Relaxed structures: CeMo6S8

In CeMo6S8, one Mo atom in 12 was replaced by Cr or Nb. All runs used one cell of 30 atoms, in which the atoms and the lattice relaxed.

CeMo6S8 (R-3), relaxed in PBEsol (VASP):
{"group": "R-3", "cell": {"a": 8.945, "c": 11.365}, "sites": [["Ce", "3a", 0, 0, 0], ["Mo", "18f", 0.0188, 0.1803, 0.4015], ["S", "6c", 0, 0, 0.241], ["S", "18f", 0.0044, 0.6247, 0.7515]]}

CeMo6S8 (R-3), relaxed in LDA (our DFT code):
{"group": "R-3", "cell": {"a": 8.871, "c": 11.307}, "sites": [["Ce", "3a", 0, 0, 0], ["Mo", "18f", 0.0186, 0.181, 0.4013], ["S", "6c", 0, 0, 0.2409], ["S", "18f", 0.0051, 0.6255, 0.7518]]}

Cr substituting for Mo in CeMo6S8 (R-3), 1 in 12, relaxed in PBEsol (VASP):
30
Lattice="-8.9139 0.0125 -0.0097 -4.4461 -7.7104 0.0014 4.4687 -2.5844 7.5562" pbc="T T T"
Ce -0.002 -0.016 0.012
Mo -2.925 -2.72 0.749
Mo -5.345 -3.834 0.792
Mo -5.1 -1.182 0.771
S -2.74 -0.324 0.942
S -3.352 -5.182 0.96
S -8.918 -5.137 1.044
S -7.273 -2.22 0.977
S -9.992 -7.67 2.819
S -4.468 -7.623 2.773
S -1.626 -2.914 2.793
S -6.126 -4.849 2.875
Mo -3.798 -3.957 3.006
Mo -5.971 -2.433 3.019
Mo -3.549 -1.31 2.995
Ce -0.006 -5.135 3.778
Mo -5.322 -8.941 4.539
Mo -2.927 -7.851 4.553
Cr -5.056 -6.352 4.57
S -7.171 -7.3 4.693
S -2.79 -5.469 4.725
S 1.097 -2.62 4.742
S -4.431 -2.551 4.828
S -0.013 -5.171 6.507
S -5.537 -5.128 6.494
S -1.635 -8.086 6.6
S -1.711 -2.262 6.58
Mo -3.807 -9.117 6.783
Mo -5.964 -7.563 6.758
Mo -3.567 -6.471 6.772

Cr substituting for Mo in CeMo6S8 (R-3), 1 in 12, relaxed in LDA (our DFT code):
30
Lattice="-8.8401 0.0128 -0.01 -4.409 -7.6452 0.0006 4.4322 -2.5623 7.5167" pbc="T T T"
Ce -0.003 -0.017 0.012
Mo -2.894 -2.696 0.741
Mo -5.303 -3.808 0.786
Mo -5.062 -1.168 0.764
S -7.124 -7.96 0.941
S -8.845 -5.094 1.039
S -3.319 -5.144 0.959
S -7.219 -2.203 0.976
S -9.913 -7.601 2.8
S -4.43 -7.554 2.758
S -1.605 -2.887 2.773
S -6.074 -4.816 2.861
Mo -3.761 -3.928 2.993
Mo -5.928 -2.414 3.007
Mo -3.516 -1.292 2.982
Ce -0.008 -5.09 3.757
Mo -5.279 -8.87 4.511
Mo -2.895 -7.783 4.526
Cr -5.017 -6.292 4.542
S -7.114 -7.237 4.669
S -2.766 -5.417 4.704
S 1.092 -2.603 4.72
S -4.393 -2.528 4.803
S -5.495 -5.079 6.452
S -0.014 -5.129 6.472
S -1.699 -2.249 6.541
S -1.615 -8.017 6.561
Mo -3.771 -9.044 6.75
Mo -5.92 -7.499 6.723
Mo -3.534 -6.409 6.739

Nb substituting for Mo in CeMo6S8 (R-3), 1 in 12, spin-polarized, relaxed in PBEsol (VASP):
30
Lattice="-8.9334 -0.0081 0.0109 -4.4736 -7.7697 0.0237 4.4553 -2.6021 7.6038" pbc="T T T"
Ce -0.003 -0.004 0.003
Mo -5.357 -3.835 0.772
Mo -2.935 -2.729 0.8
Mo -5.105 -1.186 0.783
S -7.229 -8.097 1.016
S -3.374 -5.209 0.983
S -7.275 -2.231 0.97
S -8.913 -5.196 1.08
S -4.483 -7.812 2.756
S -6.199 -4.839 2.794
S -10.052 -7.744 2.854
S -1.664 -2.952 2.852
Mo -3.84 -3.993 3.032
Mo -6.005 -2.44 3.026
Mo -3.587 -1.338 3.043
Ce -8.929 -5.221 3.833
Mo -5.374 -9.047 4.614
Mo -2.951 -7.942 4.603
Nb -5.151 -6.335 4.555
S -7.334 -7.442 4.843
S -2.759 -5.522 4.779
S 1.094 -2.635 4.781
S -4.479 -2.606 4.857
S -1.66 -8.15 6.646
S 0.007 -5.181 6.565
S -6.185 -10.047 6.674
S -5.583 -5.172 6.685
Mo -3.834 -9.189 6.854
Mo -6.007 -7.644 6.877
Mo -3.574 -6.543 6.856

Nb substituting for Mo in CeMo6S8 (R-3), 1 in 12, spin-polarized, relaxed in LDA (our DFT code):
30
Lattice="-8.8577 -0.0104 0.0147 -4.4378 -7.7044 0.0268 4.4135 -2.58 7.5628" pbc="T T T"
Ce -4.436 -7.704 0.029
Mo -5.315 -3.81 0.768
Mo -2.905 -2.707 0.797
Mo -5.067 -1.171 0.777
S -7.167 -8.026 1.018
S -3.343 -5.176 0.986
S -7.221 -2.212 0.97
S -8.838 -5.154 1.081
S -4.451 -7.75 2.743
S -9.975 -7.672 2.839
S -6.153 -4.803 2.778
S -1.646 -2.929 2.836
Mo -3.805 -3.967 3.022
Mo -5.962 -2.421 3.015
Mo -3.557 -1.321 3.032
Ce -8.858 -5.179 3.818
Nb -5.115 -6.277 4.532
Mo -5.336 -8.978 4.59
Mo -2.924 -7.874 4.578
S -7.285 -7.381 4.826
S -2.735 -5.471 4.763
S -4.442 -2.586 4.836
S 1.088 -2.619 4.759
S 0.002 -5.138 6.53
S -1.643 -8.082 6.609
S -1.704 -2.265 6.611
S -5.545 -5.126 6.653
Mo -3.802 -9.12 6.826
Mo -5.967 -7.582 6.848
Mo -3.547 -6.483 6.827
